Relaxed structures: LaCoSb2

One point defect at a time was put into LaCoSb2: La-on-Co antisite; Sb vacancy (8-fold site); La vacancy. The perfect cell has 32 atoms. Its lattice was held, and the atoms relaxed.

A neutral La-on-Co antisite in LaCoSb2 (P4/nmm), 32-atom cell, spin-polarized, relaxed in r2SCAN:
{"group": "I-4m2", "cell": {"a": 8.86, "c": 20.157}, "sites": [["Co", "2a", 0, 0, 0], ["Co", "4f", 0, 0.5, 0.0041], ["Co", "8g", 0.2473, 0.2473, 0.5], ["La", "2b", 0, 0, 0.5], ["La", "8i", 0, 0.2432, 0.8736], ["La", "8i", 0, 0.2574, 0.3744], ["Sb", "2c", 0, 0.5, 0.25], ["Sb", "2d", 0, 0.5, 0.75], ["Sb", "4e", 0, 0, 0.2517], ["Sb", "8h", 0.2489, 0.2511, 0.75], ["Sb", "8i", 0, 0.2494, 0.0636], ["Sb", "8i", 0, 0.2792, 0.5782]]}

A neutral La-on-Co antisite in LaCoSb2 (P4/nmm), 32-atom cell, spin-polarized, relaxed in PBEsol:
{"group": "I-4m2", "cell": {"a": 8.69, "c": 19.876}, "sites": [["Co", "2b", 0, 0, 0.5], ["Co", "4f", 0, 0.5, 0.5003], ["Co", "8g", 0.2431, 0.2431, 0], ["La", "2a", 0, 0, 0], ["La", "8i", 0, 0.237, 0.3766], ["La", "8i", 0, 0.2549, 0.8759], ["Sb", "2c", 0, 0.5, 0.25], ["Sb", "2d", 0, 0.5, 0.75], ["Sb", "4e", 0, 0, 0.2476], ["Sb", "8h", 0.2493, 0.2507, 0.25], ["Sb", "8i", 0, 0.2514, 0.5612], ["Sb", "8i", 0, 0.2803, 0.0814]]}

A neutral Sb vacancy (8-fold site) in LaCoSb2 (P4/nmm), 32-atom cell, spin-polarized, relaxed in r2SCAN:
{"group": "I-4m2", "cell": {"a": 8.86, "c": 20.157}, "sites": [["Co", "2c", 0, 0.5, 0.25], ["Co", "2d", 0, 0.5, 0.75], ["Co", "4e", 0, 0, 0.2479], ["Co", "8h", 0.2496, 0.2504, 0.75], ["La", "8i", 0, 0.2503, 0.6292], ["La", "8i", 0, 0.2545, 0.1303], ["Sb", "2b", 0, 0, 0.5], ["Sb", "4f", 0, 0.5, 0], ["Sb", "8g", 0.2468, 0.2468, 0], ["Sb", "8i", 0, 0.2492, 0.3122], ["Sb", "8i", 0, 0.2502, 0.8133]]}

A neutral Sb vacancy (8-fold site) in LaCoSb2 (P4/nmm), 32-atom cell, spin-polarized, relaxed in PBEsol:
{"group": "I-4m2", "cell": {"a": 8.69, "c": 19.876}, "sites": [["Co", "2c", 0, 0.5, 0.25], ["Co", "2d", 0, 0.5, 0.75], ["Co", "4e", 0, 0, 0.249], ["Co", "8h", 0.2495, 0.2505, 0.75], ["La", "8i", 0, 0.2499, 0.629], ["La", "8i", 0, 0.2539, 0.13], ["Sb", "2b", 0, 0, 0.5], ["Sb", "4f", 0, 0.5, 0], ["Sb", "8g", 0.2451, 0.2451, 0], ["Sb", "8i", 0, 0.2493, 0.3143], ["Sb", "8i", 0, 0.2497, 0.815]]}

A neutral La vacancy in LaCoSb2 (P4/nmm), 32-atom cell, spin-polarized, relaxed in r2SCAN:
{"group": "I4mm", "cell": {"a": 8.86, "c": 20.157}, "sites": [["Co", "8d", 0, 0.2445, 0.9976], ["Co", "8d", 0, 0.2503, 0.5025], ["La", "2a", 0, 0, 0.6191], ["La", "4b", 0, 0.5, 0.1208], ["La", "8c", 0.2479, 0.2479, 0.3801], ["Sb", "2a", 0, 0, 0.4405], ["Sb", "2a", 0, 0, 0.9308], ["Sb", "4b", 0, 0.5, 0.4375], ["Sb", "8c", 0.2479, 0.2479, 0.0634], ["Sb", "8d", 0, 0.2467, 0.2489], ["Sb", "8d", 0, 0.2499, 0.7508]]}

A neutral La vacancy in LaCoSb2 (P4/nmm), 32-atom cell, spin-polarized, relaxed in PBEsol:
{"group": "I4mm", "cell": {"a": 8.69, "c": 19.876}, "sites": [["Co", "8d", 0, 0.251, 0.9987], ["Co", "8d", 0, 0.2533, 0.5022], ["La", "2a", 0, 0, 0.6189], ["La", "4b", 0, 0.5, 0.1214], ["La", "8c", 0.2477, 0.2477, 0.3792], ["Sb", "2a", 0, 0, 0.4395], ["Sb", "2a", 0, 0, 0.9348], ["Sb", "4b", 0, 0.5, 0.4348], ["Sb", "8c", 0.2445, 0.2445, 0.0652], ["Sb", "8d", 0, 0.2466, 0.2477], ["Sb", "8d", 0, 0.2497, 0.7506]]}
